Crystal record: Rb2ZnCdOSe2 (Cm)

This crystal was built from Rb2Cd2OSe2 (C2/m) by replacing 50% of the Cd by Zn in an ordered pattern.

The geometry is from r2SCAN (our DFT code, 500 eV cutoff) under symmetry constraints. Single-point runs followed with the hybrid HSE06 (VASP). Values from PBEsol (our DFT code) follow a separate relaxation.

Computing times, on virtual CPUs of a shared AMD EPYC server
Method | k-points | One run
r2SCAN (our DFT code) | 6×6×6 | 2.4 min on 1 CPU
PBEsol (our DFT code) | 6×6×6 | 95 s on 1 CPU
r2SCAN+D4 (our DFT code) | 6×6×6 | 2.8 min on 2 CPUs
mBEEF (VASP) | 6×6×6 | not given
HSE06 (VASP) | 4×4×4 | not given
DD-RSH-CAM (VASP) | 4×4×4 | not given
One run is the wall time to compute the 7-atom cell from scratch, at fixed geometry with those k-points, plus any analysis of its bands, orbitals and charges, which differs between methods. One run of DD-RSH-CAM (VASP) leaves out the run for its permittivity.

Property | r2SCAN | HSE06 | PBEsol
Band gap (eV) | 2.11 | 2.67 | 1.55
Formation energy (eV/atom) | −1.231 | n/a | −1.052
Volume per atom (Å³) | 25.67 | n/a | 24.98
Mean static permittivity | 10.5 | n/a | 11.4
Bulk modulus (GPa) | n/a | n/a | 28
Harmonic-mean electron mass (m_e) | 0.234 | n/a | 0.200

In r2SCAN the gap is direct; the valence edge is mainly Se p and O p. The hybrid DD-RSH-CAM in the program VASP disagrees on the band gap, giving 3.58 eV.

At 0 K, r2SCAN finds no imaginary vibration at the zone centre. Its r2SCAN energy of mixing from Rb2Cd2OSe2 and Rb2Zn2OSe2 in the C2/m structure is +8 meV/atom.

The crystal is monoclinic (Cm). Its primitive cell in extended XYZ format, in Å:
7
Lattice="0 -4.1866 0 -6.4122 2.0933 0.0436 -2.3748 2.0933 -6.6784" pbc="T T T"
O -8.667 0 -6.593
Se -2.976 -2.093 -1.71
Se -5.985 2.093 -4.984
Rb -5.817 0 -1.958
Rb -2.929 0 -4.651
Zn -6.834 0 -6.18
Cd -1.939 0 -0.463

Zn has 1 O at 1.88 and 3 Se at 2.56 to 2.66 Å; Cd has 1 O at 2.12 and 3 Se at 2.65 to 2.73 Å.